Relaxed structures: Mg4Zn4S5Te3

In Mg4Zn4S5Te3, one S atom in 15 (site 3 of 5) was replaced by P or Br. All runs used one cell of 48 atoms, in which the atoms and the lattice relaxed.

Mg4Zn4S5Te3 (P3m1), relaxed in r2SCAN:
{"group": "P3m1", "cell": {"a": 4.099, "c": 27.064}, "sites": [["Mg", "1a", 0, 0, 0.4852], ["Mg", "1a", 0, 0, 0.9979], ["Mg", "1b", "1/3", "2/3", 0.7694], ["Mg", "1c", "2/3", "1/3", 0.2565], ["S", "1a", 0, 0, 0.0885], ["S", "1b", "1/3", "2/3", 0.4579], ["S", "1b", "1/3", "2/3", 0.8599], ["S", "1c", "2/3", "1/3", 0.347], ["S", "1c", "2/3", "1/3", 0.9707], ["Te", "1a", 0, 0, 0.5884], ["Te", "1b", "1/3", "2/3", 0.2102], ["Te", "1c", "2/3", "1/3", 0.723], ["Zn", "1b", "1/3", "2/3", 0.1131], ["Zn", "1b", "1/3", "2/3", 0.3717], ["Zn", "1c", "2/3", "1/3", 0.6265], ["Zn", "1c", "2/3", "1/3", 0.8845]]}

Mg4Zn4S5Te3 (P3m1), relaxed in r2SCAN+D4:
{"group": "P3m1", "cell": {"a": 4.082, "c": 26.968}, "sites": [["Mg", "1a", 0, 0, 0.0021], ["Mg", "1a", 0, 0, 0.5149], ["Mg", "1b", "1/3", "2/3", 0.2305], ["Mg", "1c", "2/3", "1/3", 0.7434], ["S", "1a", 0, 0, 0.9115], ["S", "1b", "1/3", "2/3", 0.14], ["S", "1b", "1/3", "2/3", 0.5421], ["S", "1c", "2/3", "1/3", 0.0292], ["S", "1c", "2/3", "1/3", 0.6529], ["Te", "1a", 0, 0, 0.4117], ["Te", "1b", "1/3", "2/3", 0.7899], ["Te", "1c", "2/3", "1/3", 0.277], ["Zn", "1b", "1/3", "2/3", 0.6284], ["Zn", "1b", "1/3", "2/3", 0.8871], ["Zn", "1c", "2/3", "1/3", 0.1155], ["Zn", "1c", "2/3", "1/3", 0.3735]]}

P substituting for S (site 3 of 5) in Mg4Zn4S5Te3 (P3m1), 1 in 15, spin-polarized, relaxed in r2SCAN:
{"group": "P31m", "cell": {"a": 7.056, "c": 27.286}, "sites": [["Mg", "1a", 0, 0, 0.7711], ["Mg", "2b", "1/3", "2/3", 0.7751], ["Mg", "3c", 0, 0.3314, 0.9969], ["Mg", "3c", 0, 0.3332, 0.4844], ["Mg", "3c", 0, 0.6663, 0.257], ["P", "1a", 0, 0, 0.8597], ["S", "1a", 0, 0, 0.457], ["S", "2b", "1/3", "2/3", 0.4572], ["S", "2b", "1/3", "2/3", 0.8622], ["S", "3c", 0, 0.3329, 0.0888], ["S", "3c", 0, 0.664, 0.9724], ["S", "3c", 0, 0.6665, 0.347], ["Te", "1a", 0, 0, 0.2097], ["Te", "2b", "1/3", "2/3", 0.2094], ["Te", "3c", 0, 0.332, 0.5872], ["Te", "3c", 0, 0.6619, 0.7214], ["Zn", "1a", 0, 0, 0.1111], ["Zn", "1a", 0, 0, 0.3712], ["Zn", "2b", "1/3", "2/3", 0.1107], ["Zn", "2b", "1/3", "2/3", 0.3714], ["Zn", "3c", 0, 0.6647, 0.6267], ["Zn", "3c", 0, 0.6813, 0.8849]]}

P substituting for S (site 3 of 5) in Mg4Zn4S5Te3 (P3m1), 1 in 15, spin-polarized, relaxed in PBEsol:
{"group": "P31m", "cell": {"a": 7.003, "c": 27.222}, "sites": [["Mg", "1a", 0, 0, 0.7715], ["Mg", "2b", "1/3", "2/3", 0.7757], ["Mg", "3c", 0, 0.331, 0.9971], ["Mg", "3c", 0, 0.3331, 0.4845], ["Mg", "3c", 0, 0.6661, 0.2572], ["P", "1a", 0, 0, 0.8603], ["S", "1a", 0, 0, 0.4566], ["S", "2b", "1/3", "2/3", 0.4568], ["S", "2b", "1/3", "2/3", 0.8631], ["S", "3c", 0, 0.3329, 0.0889], ["S", "3c", 0, 0.6638, 0.972], ["S", "3c", 0, 0.6665, 0.3473], ["Te", "1a", 0, 0, 0.209], ["Te", "2b", "1/3", "2/3", 0.2086], ["Te", "3c", 0, 0.3317, 0.5872], ["Te", "3c", 0, 0.6614, 0.7209], ["Zn", "1a", 0, 0, 0.111], ["Zn", "1a", 0, 0, 0.3711], ["Zn", "2b", "1/3", "2/3", 0.1105], ["Zn", "2b", "1/3", "2/3", 0.3713], ["Zn", "3c", 0, 0.6644, 0.6266], ["Zn", "3c", 0, 0.6796, 0.8849]]}

P substituting for S (site 3 of 5) in Mg4Zn4S5Te3 (P3m1), 1 in 15, spin-polarized, relaxed in r2SCAN+D4:
{"group": "P31m", "cell": {"a": 7.026, "c": 27.193}, "sites": [["Mg", "1a", 0, 0, 0.7712], ["Mg", "2b", "1/3", "2/3", 0.7752], ["Mg", "3c", 0, 0.3313, 0.997], ["Mg", "3c", 0, 0.3331, 0.4844], ["Mg", "3c", 0, 0.6662, 0.257], ["P", "1a", 0, 0, 0.8598], ["S", "1a", 0, 0, 0.457], ["S", "2b", "1/3", "2/3", 0.4572], ["S", "2b", "1/3", "2/3", 0.8624], ["S", "3c", 0, 0.3329, 0.0887], ["S", "3c", 0, 0.6639, 0.9725], ["S", "3c", 0, 0.6665, 0.347], ["Te", "1a", 0, 0, 0.2096], ["Te", "2b", "1/3", "2/3", 0.2092], ["Te", "3c", 0, 0.3319, 0.587], ["Te", "3c", 0, 0.6618, 0.7214], ["Zn", "1a", 0, 0, 0.111], ["Zn", "1a", 0, 0, 0.3711], ["Zn", "2b", "1/3", "2/3", 0.1105], ["Zn", "2b", "1/3", "2/3", 0.3713], ["Zn", "3c", 0, 0.6647, 0.6267], ["Zn", "3c", 0, 0.6808, 0.8849]]}

Br substituting for S (site 3 of 5) in Mg4Zn4S5Te3 (P3m1), 1 in 15, relaxed in r2SCAN:
{"group": "P31m", "cell": {"a": 7.181, "c": 27.047}, "sites": [["Br", "1a", 0, 0, 0.8582], ["Mg", "1a", 0, 0, 0.7619], ["Mg", "2b", "1/3", "2/3", 0.7677], ["Mg", "3c", 0, 0.3332, 0.4829], ["Mg", "3c", 0, 0.3335, 0.0008], ["Mg", "3c", 0, 0.6664, 0.2572], ["S", "1a", 0, 0, 0.4576], ["S", "2b", "1/3", "2/3", 0.4577], ["S", "2b", "1/3", "2/3", 0.859], ["S", "3c", 0, 0.3328, 0.0906], ["S", "3c", 0, 0.6659, 0.9723], ["S", "3c", 0, 0.6666, 0.3477], ["Te", "1a", 0, 0, 0.212], ["Te", "2b", "1/3", "2/3", 0.2118], ["Te", "3c", 0, 0.3328, 0.5871], ["Te", "3c", 0, 0.662, 0.7212], ["Zn", "1a", 0, 0, 0.1148], ["Zn", "1a", 0, 0, 0.3707], ["Zn", "2b", "1/3", "2/3", 0.1146], ["Zn", "2b", "1/3", "2/3", 0.3708], ["Zn", "3c", 0, 0.6211, 0.8876], ["Zn", "3c", 0, 0.6659, 0.6236]]}

Br substituting for S (site 3 of 5) in Mg4Zn4S5Te3 (P3m1), 1 in 15, relaxed in PBEsol:
{"group": "P31m", "cell": {"a": 7.13, "c": 26.968}, "sites": [["Br", "1a", 0, 0, 0.8591], ["Mg", "1a", 0, 0, 0.7621], ["Mg", "2b", "1/3", "2/3", 0.768], ["Mg", "3c", 0, 0.3332, 0.4829], ["Mg", "3c", 0, 0.3339, 0.001], ["Mg", "3c", 0, 0.6664, 0.2575], ["S", "1a", 0, 0, 0.4573], ["S", "2b", "1/3", "2/3", 0.4574], ["S", "2b", "1/3", "2/3", 0.8594], ["S", "3c", 0, 0.3329, 0.091], ["S", "3c", 0, 0.6664, 0.9722], ["S", "3c", 0, 0.6666, 0.3482], ["Te", "1a", 0, 0, 0.2114], ["Te", "2b", "1/3", "2/3", 0.2111], ["Te", "3c", 0, 0.3328, 0.587], ["Te", "3c", 0, 0.6614, 0.7205], ["Zn", "1a", 0, 0, 0.1145], ["Zn", "1a", 0, 0, 0.3706], ["Zn", "2b", "1/3", "2/3", 0.1143], ["Zn", "2b", "1/3", "2/3", 0.3707], ["Zn", "3c", 0, 0.6236, 0.8876], ["Zn", "3c", 0, 0.6659, 0.6235]]}

Br substituting for S (site 3 of 5) in Mg4Zn4S5Te3 (P3m1), 1 in 15, relaxed in r2SCAN+D4:
{"group": "P31m", "cell": {"a": 7.151, "c": 26.95}, "sites": [["Br", "1a", 0, 0, 0.8585], ["Mg", "1a", 0, 0, 0.7622], ["Mg", "2b", "1/3", "2/3", 0.7678], ["Mg", "3c", 0, 0.3332, 0.4829], ["Mg", "3c", 0, 0.3336, 0.0008], ["Mg", "3c", 0, 0.6664, 0.2573], ["S", "1a", 0, 0, 0.4577], ["S", "2b", "1/3", "2/3", 0.4578], ["S", "2b", "1/3", "2/3", 0.859], ["S", "3c", 0, 0.3329, 0.0906], ["S", "3c", 0, 0.6661, 0.9724], ["S", "3c", 0, 0.6666, 0.3477], ["Te", "1a", 0, 0, 0.2119], ["Te", "2b", "1/3", "2/3", 0.2117], ["Te", "3c", 0, 0.3328, 0.587], ["Te", "3c", 0, 0.662, 0.7212], ["Zn", "1a", 0, 0, 0.1147], ["Zn", "1a", 0, 0, 0.3707], ["Zn", "2b", "1/3", "2/3", 0.1144], ["Zn", "2b", "1/3", "2/3", 0.3708], ["Zn", "3c", 0, 0.6223, 0.8875], ["Zn", "3c", 0, 0.6659, 0.6237]]}
